Crystal record: W6PtAl (P4/mmm)

This crystal was modelled from W6PtNi (P4/mmm; itself made from Fe3Ni by substitution) by replacing Ni by Al.

We optimised the atoms and lattice with plane-wave r2SCAN in VASP, keeping the symmetry.

Computing times, on virtual CPUs of a shared AMD EPYC server
Method | k-points | One run
r2SCAN (VASP) | 9×9×5 | not given
r2SCAN (GPAW) | 9×9×5 | 2.7 min on 8 CPUs
mTASK (VASP) | 9×9×5 | not given
One run is the wall time to compute the 8-atom cell from scratch, at fixed geometry with those k-points, plus any analysis of its bands, orbitals and charges, which differs between methods.

The density of states is a broadened average over interpolated bands, and can be 20% or more from the value at the Fermi level itself.

{"space_group": "P4/mmm (No. 123)", "abc_angstrom": [4.195, 4.195, 7.082], "angles": [90, 90, 90], "sites": [["Al", "1b", 0, 0, 0.5], ["W", "1c", 0.5, 0.5, 0], ["W", "4i", 0, 0.5, 0.2551], ["W", "1d", 0.5, 0.5, 0.5], ["Pt", "1a", 0, 0, 0]]}

In r2SCAN it is unstable against its elements.

Method | Formation energy (eV/atom) | Volume per atom (Å³) | Density of states at E_F (states/eV per atom)
r2SCAN | 0.054 | 15.58 | 0.53

It has no band gap in r2SCAN, and the states at the Fermi level are mainly W d. The machine-learned potential MACE-MPA-0 has no result, as it relaxes the crystal to another structure.